Relaxed structures: BP

In BP, every B atom was replaced by Al or Ga. Each began in the structure of BP, and the atoms and the lattice relaxed within its symmetry.

BP (P63mc), relaxed in WC (GPAW):
{"group": "P6_3mc", "cell": {"a": 3.181, "c": 5.278}, "sites": [["B", "2b", "1/3", "2/3", 0.0005], ["P", "2b", "1/3", "2/3", 0.3745]]}

AlP (P63mc), relaxed in WC (GPAW):
{"group": "P6_3mc", "cell": {"a": 3.863, "c": 6.344}, "sites": [["Al", "2b", "1/3", "2/3", 0.0001], ["P", "2b", "1/3", "2/3", 0.3749]]}

AlP (P63mc), relaxed in rev-vdW-DF2 (CP2K):
{"group": "P6_3mc", "cell": {"a": 3.879, "c": 6.383}, "sites": [["Al", "2b", "1/3", "2/3", 0.0003], ["P", "2b", "1/3", "2/3", 0.3746]]}

GaP (P63mc), relaxed in WC (GPAW):
{"group": "P6_3mc", "cell": {"a": 3.865, "c": 6.369}, "sites": [["Ga", "2b", "1/3", "2/3", 0.0005], ["P", "2b", "1/3", "2/3", 0.3745]]}

GaP (P63mc), relaxed in r2SCAN (GPAW):
{"group": "P6_3mc", "cell": {"a": 3.862, "c": 6.367}, "sites": [["Ga", "2b", "1/3", "2/3", 0.0006], ["P", "2b", "1/3", "2/3", 0.3744]]}
